Computed properties of PbMgSSe (Pmm2)

PbMgSSe was derived from PbSnSSe (Pmm2; itself made from PbS by substitution) by replacing Sn by Mg.

VASP relaxed the cell in PBE, with PBE PAW potentials (Mg, S, Se, Pb_d), a 500 eV cutoff, Gaussian smearing of 0.1 eV. A copy was also relaxed with the machine-learned potential PET-OMat-S.

Computing times, on virtual CPUs of a shared server
Method | k-points | One run
PBE (VASP) | 9×7×9 | 81 s on 1 CPU
PET-OMat-S | n/a | under 1 s on 1 CPU
One run is the wall time to compute the 4-atom cell from scratch, at fixed geometry with those k-points, plus any analysis of its bands, orbitals and charges, which differs between methods.

A machine-learned potential finds that this structure, once disturbed, distorts and gains at least 47 meV per atom. Spin-orbit coupling is left out of the properties listed below, though the crystal holds Pb. The formation energy's elemental references include the S8 molecule.

The crystal is orthorhombic (Pmm2). Its primitive cell in POSCAR format:
PbMgSSe
1.0
4.2289 0 0
0 5.652 0
0 0 4.4404
S Se Mg Pb
1 1 1 1
Direct
0.5 0 0.8522
0 0.5 0.2602
0 0 0.1402
0.5 0.5 0.7474

Mg has 2 S at 2.47 and 2 Se at 2.88 Å; Pb has 2 S at 2.86 and 4 Se at 3.03 to 3.11 Å.

At 0 K, PET-OMat-S finds it unstable, with imaginary vibration in a supercell of 32 atoms (down to 60i cm⁻¹).

Property | Method and value
Band gap (eV) | PBE gives 0.39
Formation energy (eV/atom) | PBE gives −0.811, PET-OMat-S gives −0.812
Volume per atom (Å³) | PBE gives 26.53, PET-OMat-S gives 26.68
Bulk modulus (GPa) | PET-OMat-S gives 34
Harmonic-mean electron mass (m_e) | PBE gives 0.125
Harmonic-mean hole mass (m_e) | PBE gives 0.34

In PBE the gap is indirect; the valence edge is mainly Se p and Pb s; the conduction edge is mainly Pb p and Se s. Local-orbital WC in the program SIESTA disagrees on the band gap, giving 0.15 eV.